HoY2Co9Al6 (P6/mmm)

The starting structure is that of YNi3Ga2 (P6/mmm), with the Y on one of its sites replaced by Ho, Ni replaced by Co, and Ga replaced by Al.

VASP relaxed the atoms and the lattice in PBE, with PBE PAW potentials (Al, Co, Y_sv, Ho_3), a 520 eV cutoff, Gaussian smearing of 0.1 eV and 4×4×7 k-points along the computed cell's own vectors. The spins are collinear and spin–orbit coupling is left out, so no moment has an orbital part. An atom's moment is the part within a sphere round it, so the atoms' moments needn't add up to the cell's. In a test, such moments on V to Ni lay typically 0.2 to 0.4 μB from measured ordered moments. In a test, a search of spin orders like the one below ended with antiparallel spins for three in four known antiferromagnets, and with parallel ones for seven in eight ferromagnets.

Computing times, on virtual CPUs of a shared server
Method | k-points | Work | Runs | Total CPU time
PBE (VASP) | 4×4×7 | 1 cell of 18 atoms, relaxed | 5 | 89 min
A total includes any relaxation, mostly from another method's geometry, and further runs for band edges, spin states, other properties or references, whose cells and meshes can differ.

The 4f electrons of Ho are frozen in the core, as in Ho³⁺, so no computed moment includes theirs. By Hund's rules the free ion has 10 μB, from spin and orbit together, and a crystal's field can lower that. The PBE formation energy is against the pure elements, each relaxed by the same method, and has no fitted corrections. In a test on known compounds, such values lay typically 0.05 eV per atom from measured enthalpies, and over 0.18 in one case of ten. It doesn't show whether the crystal is stable against other compounds.

The crystal is hexagonal, P6/mmm (No. 191), with a = 8.967 Å, c = 3.825 Å. These and the sites are of the conventional cell, and the computed one has 18 atoms.

Element | Site | Position | Spin moment in PBE, without the 4f electrons of Ho (μB)
Al | 6k | 0, 0.3150, 1/2 | −0.01
Co | 6l | 0.1827, 0.3653, 0 | 0.19
Co | 3f | 0, 1/2, 0 | 0.76
Y | 2d | 1/3, 2/3, 1/2 | −0.07
Ho | 1a | 0, 0, 0 | −0.06

Net spin moment of the 18-atom cell, without the 4f electrons of Ho: PBE gives 2.87 μB
Formation energy: PBE gives −0.432 eV/atom
Volume: PBE gives 14.80 Å³ per atom

In PBE the state given has parallel spins, and no gap or one of under 0.1 eV. Its spins started with sizes of 2.5 μB on Co. The crystal was first relaxed from a start with parallel spins, and one other pattern of signs was then tried at that geometry. The first state is the one given. The other had antiparallel spins that don't cancel, with a net moment of 1.03 μB for this cell, and lay within 1 meV per atom of Co of it, above or below. So small a difference leaves the true order open. The relaxation kept the symmetry of the atoms and their starting spins. Any distortions of under 0.02 Å were then averaged out.